Ba3La2S6 (I4/mmm)

Ba3La2S6 was built from Ba3Y2S6 (I4/mmm; itself made from Ba3In2O6 by substitution) by replacing Y by La.

VASP relaxed the cell in PBEsol, with PBE PAW potentials (S, Ba_sv, La), a 450 eV cutoff, Gaussian smearing of 0.02 eV. That geometry also served for r2SCAN (Quantum ESPRESSO). A copy was also relaxed with the machine-learned potential PET-OMAD-S.

Computing times, on virtual CPUs of a shared server
Method | k-points | One run
PBEsol (VASP) | 5×5×5 | not given
r2SCAN (Quantum ESPRESSO) | 5×5×5 | 4 min on 8 CPUs
PET-OMAD-S | n/a | under 1 s on 1 CPU
One run is the wall time to compute the 11-atom cell from scratch, at fixed geometry with those k-points, plus any analysis of its bands, orbitals and charges, which differs between methods.

A machine-learned potential finds that this structure, once disturbed, distorts and gains at least 48 meV per atom. The formation energy's elemental references include the S8 molecule.

The crystal is tetragonal (I4/mmm). Its primitive cell in fractional coordinates:
a, b, c = 5.347, 5.347, 13.02 Å; α, β, γ = 101.85°, 78.15°, 90°
S 0.794 0.206 0.412
S 0.206 0.794 0.588
S 0.4228 0.0772 0.1543
S 0.9228 0.5772 0.1543
S 0.5772 0.9228 0.8457
S 0.0772 0.4228 0.8457
La 0.8997 0.1003 0.2005
La 0.1003 0.8997 0.7995
Ba 0.6746 0.3254 0.6508
Ba 0.3254 0.6746 0.3492
Ba 0.5 0.5 0

Band gap (eV): PBEsol gives 2.07, r2SCAN gives 2.58
Formation energy (eV/atom): PBEsol gives −1.965, PET-OMAD-S gives −1.915
Volume per atom (Å³): PBEsol gives 32.38, PET-OMAD-S gives 32.34
Harmonic-mean electron mass (m_e): PBEsol gives 0.453

In PBEsol the gap is indirect; the valence edge is mainly S p; the conduction edge is mainly La d and Ba d.

At 0 K, PET-OMAD-S finds it unstable, with imaginary vibration at the zone centre (down to 69i cm⁻¹).